Relaxed structures: Ga7P3Sb4

In Ga7P3Sb4, every Ga atom was replaced by B, Al or In. Each began in the structure of Ga7P3Sb4, and the atoms and the lattice relaxed within its symmetry.

Ga7P3Sb4 (R3m), relaxed in PW91 (SIESTA):
{"group": "R3m", "cell": {"a": 4.212, "c": 72.191}, "sites": [["Ga", "3a", 0, 0, 0.143], ["Ga", "3a", 0, 0, 0.2799], ["Ga", "3a", 0, 0, 0.4333], ["Ga", "3a", 0, 0, 0.5702], ["Ga", "3a", 0, 0, 0.7156], ["Ga", "3a", 0, 0, 0.8607], ["Ga", "3a", 0, 0, 0.9978], ["P", "3a", 0, 0, 0.4665], ["P", "3a", 0, 0, 0.6037], ["P", "3a", 0, 0, 0.8939], ["Sb", "3a", 0, 0, 0.035], ["Sb", "3a", 0, 0, 0.1802], ["Sb", "3a", 0, 0, 0.3174], ["Sb", "3a", 0, 0, 0.7527]]}

B7P3Sb4 (R3m), relaxed in PW91 (SIESTA):
{"group": "R3m", "cell": {"a": 3.549, "c": 60.94}, "sites": [["B", "3a", 0, 0, 0.0021], ["B", "3a", 0, 0, 0.1388], ["B", "3a", 0, 0, 0.2842], ["B", "3a", 0, 0, 0.4297], ["B", "3a", 0, 0, 0.5662], ["B", "3a", 0, 0, 0.7205], ["B", "3a", 0, 0, 0.8574], ["P", "3a", 0, 0, 0.1066], ["P", "3a", 0, 0, 0.3971], ["P", "3a", 0, 0, 0.534], ["Sb", "3a", 0, 0, 0.2468], ["Sb", "3a", 0, 0, 0.6825], ["Sb", "3a", 0, 0, 0.8194], ["Sb", "3a", 0, 0, 0.9646]]}

Al7P3Sb4 (R3m), relaxed in PW91 (SIESTA):
{"group": "R3m", "cell": {"a": 4.202, "c": 72.276}, "sites": [["Al", "3a", 0, 0, 0.1429], ["Al", "3a", 0, 0, 0.2798], ["Al", "3a", 0, 0, 0.4335], ["Al", "3a", 0, 0, 0.5703], ["Al", "3a", 0, 0, 0.7156], ["Al", "3a", 0, 0, 0.8609], ["Al", "3a", 0, 0, 0.9977], ["P", "3a", 0, 0, 0.4668], ["P", "3a", 0, 0, 0.6036], ["P", "3a", 0, 0, 0.8941], ["Sb", "3a", 0, 0, 0.0349], ["Sb", "3a", 0, 0, 0.1802], ["Sb", "3a", 0, 0, 0.317], ["Sb", "3a", 0, 0, 0.7528]]}

In7P3Sb4 (R3m), relaxed in PW91 (SIESTA):
{"group": "R3m", "cell": {"a": 4.507, "c": 77.428}, "sites": [["In", "3a", 0, 0, 0.143], ["In", "3a", 0, 0, 0.28], ["In", "3a", 0, 0, 0.4332], ["In", "3a", 0, 0, 0.5703], ["In", "3a", 0, 0, 0.7156], ["In", "3a", 0, 0, 0.8605], ["In", "3a", 0, 0, 0.9979], ["P", "3a", 0, 0, 0.4667], ["P", "3a", 0, 0, 0.6041], ["P", "3a", 0, 0, 0.8941], ["Sb", "3a", 0, 0, 0.0349], ["Sb", "3a", 0, 0, 0.1801], ["Sb", "3a", 0, 0, 0.3173], ["Sb", "3a", 0, 0, 0.7525]]}

Al7P3Sb4 (R3m), held on the lattice of Ga7P3Sb4, relaxed in PBEsol (VASP):
{"group": "R3m", "cell": {"a": 4.124, "c": 70.801}, "sites": [["Al", "3a", 0, 0, 0.1428], ["Al", "3a", 0, 0, 0.2794], ["Al", "3a", 0, 0, 0.4338], ["Al", "3a", 0, 0, 0.5702], ["Al", "3a", 0, 0, 0.7156], ["Al", "3a", 0, 0, 0.8611], ["Al", "3a", 0, 0, 0.9976], ["P", "3a", 0, 0, 0.4671], ["P", "3a", 0, 0, 0.6036], ["P", "3a", 0, 0, 0.8944], ["Sb", "3a", 0, 0, 0.0348], ["Sb", "3a", 0, 0, 0.1801], ["Sb", "3a", 0, 0, 0.3167], ["Sb", "3a", 0, 0, 0.7528]]}

Al7P3Sb4 (R3m), held on the lattice of Ga7P3Sb4, relaxed in PW91 (SIESTA):
{"group": "R3m", "cell": {"a": 4.211, "c": 72.19}, "sites": [["Al", "3a", 0, 0, 0.1429], ["Al", "3a", 0, 0, 0.2797], ["Al", "3a", 0, 0, 0.4335], ["Al", "3a", 0, 0, 0.5703], ["Al", "3a", 0, 0, 0.7156], ["Al", "3a", 0, 0, 0.8609], ["Al", "3a", 0, 0, 0.9977], ["P", "3a", 0, 0, 0.4668], ["P", "3a", 0, 0, 0.6036], ["P", "3a", 0, 0, 0.8941], ["Sb", "3a", 0, 0, 0.0349], ["Sb", "3a", 0, 0, 0.1802], ["Sb", "3a", 0, 0, 0.3171], ["Sb", "3a", 0, 0, 0.7528]]}
